Relaxed structures: Au4In7Bi

Biaxial strain was applied to Au4In7Bi in the (100) plane. Positive strain is tensile. Indices refer to the conventional cell of the ordered crystal (Amm2). On the cubic axes of the simpler crystal in which In and Bi aren't told apart, (100) is of the type {110}. The atoms and the rest of the lattice relaxed, so that the only stress is the imposed one.

Au4In7Bi (Amm2), relaxed in r2SCAN (VASP):
{"group": "Amm2", "cell": {"a": 4.693, "b": 9.462, "c": 13.241}, "sites": [["Au", "2b", 0.5, 0, 0.4919], ["Au", "2b", 0.5, 0, 0.9999], ["Au", "4d", 0, 0.2454, 0.2533], ["Bi", "2a", 0, 0, 0.625], ["In", "2a", 0, 0, 0.125], ["In", "2a", 0, 0, 0.3714], ["In", "2a", 0, 0, 0.8784], ["In", "4e", 0.5, 0.2438, 0.1255], ["In", "4e", 0.5, 0.2477, 0.8754]]}

Au4In7Bi (Amm2), relaxed in RPBE (SIESTA):
{"group": "Amm2", "cell": {"a": 4.81, "b": 9.725, "c": 13.624}, "sites": [["Au", "2b", 0.5, 0, 0.4932], ["Au", "2b", 0.5, 0, 0.9995], ["Au", "4d", 0, 0.2449, 0.2528], ["Bi", "2a", 0, 0, 0.6257], ["In", "2a", 0, 0, 0.1249], ["In", "2a", 0, 0, 0.372], ["In", "2a", 0, 0, 0.8772], ["In", "4e", 0.5, 0.2446, 0.1254], ["In", "4e", 0.5, 0.2493, 0.8756]]}

Au4In7Bi (Amm2), +0.8% biaxial strain in the (100) plane, relaxed in PBE (GPAW):
{"group": "Amm2", "cell": {"a": 4.712, "b": 9.657, "c": 13.523}, "sites": [["Au", "2b", 0.5, 0, 0.4934], ["Au", "2b", 0.5, 0, 0.9993], ["Au", "4d", 0, 0.2443, 0.2527], ["Bi", "2a", 0, 0, 0.6268], ["In", "2a", 0, 0, 0.1252], ["In", "2a", 0, 0, 0.3718], ["In", "2a", 0, 0, 0.8765], ["In", "4e", 0.5, 0.244, 0.1248], ["In", "4e", 0.5, 0.2492, 0.876]]}

Au4In7Bi (Amm2), +0.8% biaxial strain in the (100) plane, relaxed in RPBE (SIESTA):
{"group": "Amm2", "cell": {"a": 4.773, "b": 9.802, "c": 13.733}, "sites": [["Au", "2b", 0.5, 0, 0.4934], ["Au", "2b", 0.5, 0, 0.9992], ["Au", "4d", 0, 0.2442, 0.2527], ["Bi", "2a", 0, 0, 0.627], ["In", "2a", 0, 0, 0.1254], ["In", "2a", 0, 0, 0.3717], ["In", "2a", 0, 0, 0.876], ["In", "4e", 0.5, 0.2444, 0.1248], ["In", "4e", 0.5, 0.2497, 0.8763]]}

Au4In7Bi (Amm2), +1.6% biaxial strain in the (100) plane, relaxed in PBE (GPAW):
{"group": "Amm2", "cell": {"a": 4.672, "b": 9.734, "c": 13.63}, "sites": [["Au", "2b", 0.5, 0, 0.4935], ["Au", "2b", 0.5, 0, 0.9991], ["Au", "4d", 0, 0.2436, 0.2526], ["Bi", "2a", 0, 0, 0.6281], ["In", "2a", 0, 0, 0.1259], ["In", "2a", 0, 0, 0.3712], ["In", "2a", 0, 0, 0.875], ["In", "4e", 0.5, 0.2439, 0.124], ["In", "4e", 0.5, 0.2494, 0.877]]}

Au4In7Bi (Amm2), +1.6% biaxial strain in the (100) plane, relaxed in RPBE (SIESTA):
{"group": "Amm2", "cell": {"a": 4.729, "b": 9.88, "c": 13.842}, "sites": [["Au", "2b", 0.5, 0, 0.4932], ["Au", "2b", 0.5, 0, 0.9992], ["Au", "4d", 0, 0.2437, 0.2526], ["Bi", "2a", 0, 0, 0.6281], ["In", "2a", 0, 0, 0.1263], ["In", "2a", 0, 0, 0.3709], ["In", "2a", 0, 0, 0.8743], ["In", "4e", 0.5, 0.2445, 0.124], ["In", "4e", 0.5, 0.2499, 0.8774]]}

Au4In7Bi (Amm2), +2.4% biaxial strain in the (100) plane, relaxed in PBE (GPAW):
{"group": "Amm2", "cell": {"a": 4.624, "b": 9.811, "c": 13.738}, "sites": [["Au", "2b", 0.5, 0, 0.4936], ["Au", "2b", 0.5, 0, 0.9988], ["Au", "4d", 0, 0.2428, 0.2525], ["Bi", "2a", 0, 0, 0.6298], ["In", "2a", 0, 0, 0.1271], ["In", "2a", 0, 0, 0.3705], ["In", "2a", 0, 0, 0.8731], ["In", "4e", 0.5, 0.2439, 0.1229], ["In", "4e", 0.5, 0.2497, 0.8782]]}

Au4In7Bi (Amm2), +2.4% biaxial strain in the (100) plane, relaxed in r2SCAN (VASP):
{"group": "Amm2", "cell": {"a": 4.569, "b": 9.687, "c": 13.563}, "sites": [["Au", "2b", 0.5, 0, 0.4923], ["Au", "2b", 0.5, 0, 0.999], ["Au", "4d", 0, 0.2428, 0.253], ["Bi", "2a", 0, 0, 0.6292], ["In", "2a", 0, 0, 0.127], ["In", "2a", 0, 0, 0.3696], ["In", "2a", 0, 0, 0.8737], ["In", "4e", 0.5, 0.2428, 0.1232], ["In", "4e", 0.5, 0.2487, 0.8785]]}

Au4In7Bi (Amm2), +2.4% biaxial strain in the (100) plane, relaxed in RPBE (SIESTA):
{"group": "Amm2", "cell": {"a": 4.682, "b": 9.958, "c": 13.951}, "sites": [["Au", "2b", 0.5, 0, 0.4932], ["Au", "2b", 0.5, 0, 0.9991], ["Au", "4d", 0, 0.2432, 0.2525], ["Bi", "2a", 0, 0, 0.6295], ["In", "2a", 0, 0, 0.1274], ["In", "2a", 0, 0, 0.3702], ["In", "2a", 0, 0, 0.8727], ["In", "4e", 0.5, 0.2447, 0.123], ["In", "4e", 0.5, 0.2499, 0.3786]]}

Au4In7Bi (Amm2), +2.4% biaxial strain in the (100) plane, other dimensions held, relaxed in PBE (GPAW):
{"group": "Amm2", "cell": {"a": 4.746, "b": 9.811, "c": 13.738}, "sites": [["Au", "2b", 0.5, 0, 0.4935], ["Au", "2b", 0.5, 0, 0.999], ["Au", "4d", 0, 0.2436, 0.2526], ["Bi", "2a", 0, 0, 0.6275], ["In", "2a", 0, 0, 0.1254], ["In", "2a", 0, 0, 0.3718], ["In", "2a", 0, 0, 0.8756], ["In", "4e", 0.5, 0.2442, 0.1247], ["In", "4e", 0.5, 0.2499, 0.8763]]}

Au4In7Bi (Amm2), +2.4% biaxial strain in the (100) plane, other dimensions held, relaxed in RPBE (SIESTA):
{"group": "Amm2", "cell": {"a": 4.809, "b": 9.958, "c": 13.951}, "sites": [["Au", "2b", 0.5, 0, 0.4934], ["Au", "2b", 0.5, 0, 0.9991], ["Au", "4d", 0, 0.2438, 0.2525], ["Bi", "2a", 0, 0, 0.6276], ["In", "2a", 0, 0, 0.1256], ["In", "2a", 0, 0, 0.3717], ["In", "2a", 0, 0, 0.8751], ["In", "4e", 0.5, 0.2448, 0.1247], ["In", "4e", 0.5, 0.2494, 0.3765]]}
